Relaxed structures: HfZrTi2N4

In HfZrTi2N4, every Zr atom was replaced by Mo or Ta. Each began in the structure of HfZrTi2N4, and the atoms and the lattice relaxed within its symmetry.

HfMoTi2N4 (I-4m2), unstable to distortion according to a learned potential, relaxed in r2SCAN (our DFT code):
{"group": "I-4m2", "cell": {"a": 4.35, "c": 8.632}, "sites": [["Hf", "2b", 0, 0, 0.5], ["Mo", "2d", 0, 0.5, 0.75], ["N", "4e", 0, 0, 0.2448], ["N", "4f", 0, 0.5, 0.0079], ["Ti", "2a", 0, 0, 0], ["Ti", "2c", 0, 0.5, 0.25]]}

HfTaTi2N4 (I-4m2), relaxed in PBE (VASP):
{"group": "I-4m2", "cell": {"a": 4.378, "c": 8.748}, "sites": [["Hf", "2b", 0, 0, 0.5], ["N", "4e", 0, 0, 0.2469], ["N", "4f", 0, 0.5, 0.0024], ["Ta", "2d", 0, 0.5, 0.75], ["Ti", "2a", 0, 0, 0], ["Ti", "2c", 0, 0.5, 0.25]]}

HfTaTi2N4 (I-4m2), relaxed in r2SCAN (our DFT code):
{"group": "I-4m2", "cell": {"a": 4.361, "c": 8.711}, "sites": [["Hf", "2b", 0, 0, 0.5], ["N", "4e", 0, 0, 0.2464], ["N", "4f", 0, 0.5, 0.0026], ["Ta", "2d", 0, 0.5, 0.75], ["Ti", "2a", 0, 0, 0], ["Ti", "2c", 0, 0.5, 0.25]]}

HfMoTi2N4 (I-4m2), held on the lattice of HfZrTi2N4, relaxed in PBEsol (our DFT code):
{"group": "I-4m2", "cell": {"a": 4.394, "c": 8.741}, "sites": [["Hf", "2b", 0, 0, 0.5], ["Mo", "2d", 0, 0.5, 0.75], ["N", "4e", 0, 0, 0.245], ["N", "4f", 0, 0.5, 0.0063], ["Ti", "2a", 0, 0, 0], ["Ti", "2c", 0, 0.5, 0.25]]}

HfMoTi2N4 (I-4m2), held on the lattice of HfZrTi2N4, relaxed in r2SCAN (our DFT code):
{"group": "I-4m2", "cell": {"a": 4.423, "c": 8.806}, "sites": [["Hf", "2b", 0, 0, 0.5], ["Mo", "2d", 0, 0.5, 0.75], ["N", "4e", 0, 0, 0.2456], ["N", "4f", 0, 0.5, 0.0081], ["Ti", "2a", 0, 0, 0], ["Ti", "2c", 0, 0.5, 0.25]]}
